Relaxed structures: SnZnSe2

In SnZnSe2, every Zn atom was replaced by Mg, Cd or Hg. Each began in the structure of SnZnSe2, and the atoms and the lattice relaxed within its symmetry.

SnZnSe2 (P63mc), relaxed in vdW-DF2 (VASP):
{"group": "P6_3mc", "cell": {"a": 4.169, "c": 17.083}, "sites": [["Se", "2b", "1/3", "2/3", 0.585], ["Se", "2b", "1/3", "2/3", 0.8881], ["Sn", "2b", "1/3", "2/3", 0.1723], ["Zn", "2b", "1/3", "2/3", 0.3546]]}

SnZnSe2 (P63mc), relaxed in sX-LDA (VASP):
{"group": "P6_3mc", "cell": {"a": 3.973, "c": 15.93}, "sites": [["Se", "2b", "1/3", "2/3", 0.5832], ["Se", "2b", "1/3", "2/3", 0.8899], ["Sn", "2b", "1/3", "2/3", 0.173], ["Zn", "2b", "1/3", "2/3", 0.3539]]}

SnZnSe2 (P63mc), relaxed in rev-vdW-DF2 (CP2K):
{"group": "P6_3mc", "cell": {"a": 4.043, "c": 16.245}, "sites": [["Se", "2b", "1/3", "2/3", 0.5823], ["Se", "2b", "1/3", "2/3", 0.8913], ["Sn", "2b", "1/3", "2/3", 0.1745], ["Zn", "2b", "1/3", "2/3", 0.3519]]}

SnMgSe2 (P63mc), relaxed in r2SCAN+rVV10 (our DFT code):
{"group": "P6_3mc", "cell": {"a": 4.115, "c": 15.356}, "sites": [["Mg", "2b", "1/3", "2/3", 0.4041], ["Se", "2b", "1/3", "2/3", 0.576], ["Se", "2b", "1/3", "2/3", 0.8459], ["Sn", "2b", "1/3", "2/3", 0.174]]}

SnMgSe2 (P63mc), relaxed in rVV10 (our DFT code):
{"group": "P6_3mc", "cell": {"a": 4.177, "c": 15.519}, "sites": [["Mg", "2b", "1/3", "2/3", 0.4044], ["Se", "2b", "1/3", "2/3", 0.5756], ["Se", "2b", "1/3", "2/3", 0.8455], ["Sn", "2b", "1/3", "2/3", 0.1744]]}

SnMgSe2 (P63mc), relaxed in vdW-DF2 (VASP):
{"group": "P6_3mc", "cell": {"a": 4.267, "c": 15.993}, "sites": [["Mg", "2b", "1/3", "2/3", 0.404], ["Se", "2b", "1/3", "2/3", 0.5742], ["Se", "2b", "1/3", "2/3", 0.8516], ["Sn", "2b", "1/3", "2/3", 0.1702]]}

SnMgSe2 (P63mc), relaxed in sX-LDA (VASP):
{"group": "P6_3mc", "cell": {"a": 4.061, "c": 15.099}, "sites": [["Mg", "2b", "1/3", "2/3", 0.4042], ["Se", "2b", "1/3", "2/3", 0.5754], ["Se", "2b", "1/3", "2/3", 0.8453], ["Sn", "2b", "1/3", "2/3", 0.1752]]}

SnCdSe2 (P63mc), relaxed in r2SCAN+rVV10 (our DFT code):
{"group": "P6_3mc", "cell": {"a": 4.165, "c": 16.232}, "sites": [["Cd", "2b", "1/3", "2/3", 0.3478], ["Se", "2b", "1/3", "2/3", 0.5841], ["Se", "2b", "1/3", "2/3", 0.9007], ["Sn", "2b", "1/3", "2/3", 0.1673]]}

SnCdSe2 (P63mc), relaxed in rVV10 (our DFT code):
{"group": "P6_3mc", "cell": {"a": 4.259, "c": 16.311}, "sites": [["Cd", "2b", "1/3", "2/3", 0.3495], ["Se", "2b", "1/3", "2/3", 0.5824], ["Se", "2b", "1/3", "2/3", 0.902], ["Sn", "2b", "1/3", "2/3", 0.1661]]}

SnCdSe2 (P63mc), relaxed in vdW-DF2 (VASP):
{"group": "P6_3mc", "cell": {"a": 4.402, "c": 17.044}, "sites": [["Cd", "2b", "1/3", "2/3", 0.352], ["Se", "2b", "1/3", "2/3", 0.5856], ["Se", "2b", "1/3", "2/3", 0.8971], ["Sn", "2b", "1/3", "2/3", 0.1652]]}

SnCdSe2 (P63mc), relaxed in sX-LDA (VASP):
{"group": "P6_3mc", "cell": {"a": 4.163, "c": 15.95}, "sites": [["Cd", "2b", "1/3", "2/3", 0.351], ["Se", "2b", "1/3", "2/3", 0.5828], ["Se", "2b", "1/3", "2/3", 0.9011], ["Sn", "2b", "1/3", "2/3", 0.1651]]}

SnCdSe2 (P63mc), relaxed in rev-vdW-DF2 (CP2K):
{"group": "P6_3mc", "cell": {"a": 4.248, "c": 16.438}, "sites": [["Cd", "2b", "1/3", "2/3", 0.35], ["Se", "2b", "1/3", "2/3", 0.5818], ["Se", "2b", "1/3", "2/3", 0.902], ["Sn", "2b", "1/3", "2/3", 0.1662]]}

SnHgSe2 (P63mc), relaxed in rVV10 (our DFT code):
{"group": "P6_3mc", "cell": {"a": 4.287, "c": 16.219}, "sites": [["Hg", "2b", "1/3", "2/3", 0.3466], ["Se", "2b", "1/3", "2/3", 0.5831], ["Se", "2b", "1/3", "2/3", 0.9042], ["Sn", "2b", "1/3", "2/3", 0.1661]]}

SnHgSe2 (P63mc), relaxed in vdW-DF2 (VASP):
{"group": "P6_3mc", "cell": {"a": 4.452, "c": 16.966}, "sites": [["Hg", "2b", "1/3", "2/3", 0.3495], ["Se", "2b", "1/3", "2/3", 0.5866], ["Se", "2b", "1/3", "2/3", 0.8993], ["Sn", "2b", "1/3", "2/3", 0.1647]]}

SnHgSe2 (P63mc), relaxed in sX-LDA (VASP):
{"group": "P6_3mc", "cell": {"a": 4.183, "c": 15.947}, "sites": [["Hg", "2b", "1/3", "2/3", 0.3478], ["Se", "2b", "1/3", "2/3", 0.5843], ["Se", "2b", "1/3", "2/3", 0.9022], ["Sn", "2b", "1/3", "2/3", 0.1657]]}

SnHgSe2 (P63mc), relaxed in rev-vdW-DF2 (CP2K):
{"group": "P6_3mc", "cell": {"a": 4.276, "c": 16.334}, "sites": [["Hg", "2b", "1/3", "2/3", 0.3475], ["Se", "2b", "1/3", "2/3", 0.5827], ["Se", "2b", "1/3", "2/3", 0.9031], ["Sn", "2b", "1/3", "2/3", 0.1667]]}

SnCdSe2 (P63mc), held on the lattice of SnZnSe2, relaxed in r2SCAN+rVV10 (our DFT code):
{"group": "P6_3mc", "cell": {"a": 3.966, "c": 16.081}, "sites": [["Cd", "2b", "1/3", "2/3", 0.3428], ["Se", "2b", "1/3", "2/3", 0.5787], ["Se", "2b", "1/3", "2/3", 0.911], ["Sn", "2b", "1/3", "2/3", 0.1676]]}

SnCdSe2 (P63mc), held on the lattice of SnZnSe2, relaxed in rVV10 (our DFT code):
{"group": "P6_3mc", "cell": {"a": 4.053, "c": 16.186}, "sites": [["Cd", "2b", "1/3", "2/3", 0.3441], ["Se", "2b", "1/3", "2/3", 0.5773], ["Se", "2b", "1/3", "2/3", 0.9118], ["Sn", "2b", "1/3", "2/3", 0.1668]]}

SnCdSe2 (P63mc), held on the lattice of SnZnSe2, relaxed in vdW-DF2 (VASP):
{"group": "P6_3mc", "cell": {"a": 4.17, "c": 17.084}, "sites": [["Cd", "2b", "1/3", "2/3", 0.3455], ["Se", "2b", "1/3", "2/3", 0.5813], ["Se", "2b", "1/3", "2/3", 0.9063], ["Sn", "2b", "1/3", "2/3", 0.1668]]}

SnCdSe2 (P63mc), held on the lattice of SnZnSe2, relaxed in sX-LDA (VASP):
{"group": "P6_3mc", "cell": {"a": 3.975, "c": 15.954}, "sites": [["Cd", "2b", "1/3", "2/3", 0.3454], ["Se", "2b", "1/3", "2/3", 0.5781], ["Se", "2b", "1/3", "2/3", 0.9108], ["Sn", "2b", "1/3", "2/3", 0.1657]]}

SnCdSe2 (P63mc), held on the lattice of SnZnSe2, relaxed in rev-vdW-DF2 (CP2K):
{"group": "P6_3mc", "cell": {"a": 4.043, "c": 16.244}, "sites": [["Cd", "2b", "1/3", "2/3", 0.3446], ["Se", "2b", "1/3", "2/3", 0.5766], ["Se", "2b", "1/3", "2/3", 0.9121], ["Sn", "2b", "1/3", "2/3", 0.1667]]}
